Crystal record: Mo3ReS4Se4 (P-6m2)

The starting structure is that of MoS2 (P6_3/mmc), with 1/2 of the S replaced by Se and 1/4 of the Mo replaced by Re in one ordered arrangement.

How was it computed?
GPAW relaxed the cell in PBE+D3(BJ), with GPAW's PBE PAW data sets, plane waves to 500 eV, Gaussian smearing of 0.1 eV, D3(BJ) dispersion.

Computing times, on virtual CPUs of a shared server
Method | k-points | One run
PBE+D3(BJ) (GPAW) | 12×12×2 | 4.2 min on 8 CPUs
One run is the wall time to compute the 12-atom cell from scratch, at fixed geometry with those k-points, plus any analysis of its bands, orbitals and charges, which differs between methods.

A machine-learned potential finds that this structure, once disturbed, distorts and gains at least 17 meV per atom. The density of states is a broadened average over interpolated bands, and can be 20% or more from the value at the Fermi level itself. The formation energy's elemental references include the S8 molecule. The spins were started parallel, and another order may lie lower.

Where are the atoms?
data_Mo3ReS4Se4
_symmetry_space_group_name_H-M 'P-6m2'
_symmetry_Int_Tables_number 187
_cell_length_a 3.228
_cell_length_b 3.228
_cell_length_c 24.535
_cell_angle_alpha 90
_cell_angle_beta 90
_cell_angle_gamma 120
loop_
_atom_site_label
_atom_site_fract_x
_atom_site_fract_y
_atom_site_fract_z
S1 0.6667 0.3333 0.1887
S2 0.3333 0.6667 0.439
Se1 0.3333 0.6667 0.0689
Se2 0.6667 0.3333 0.3204
Mo1 0.6667 0.3333 0
Mo2 0.3333 0.6667 0.251
Re1 0.6667 0.3333 0.5

What does the calculation predict?
Property | PBE+D3(BJ)
Formation energy (eV/atom) | −0.687
Spin moment per atom (μB) | 0.04
Volume per atom (Å³) | 18.46
Density of states within 0.4 eV of E_F (states/eV per atom) | 0.25

It has no band gap in PBE+D3(BJ), and the states at the Fermi level are mainly Re d.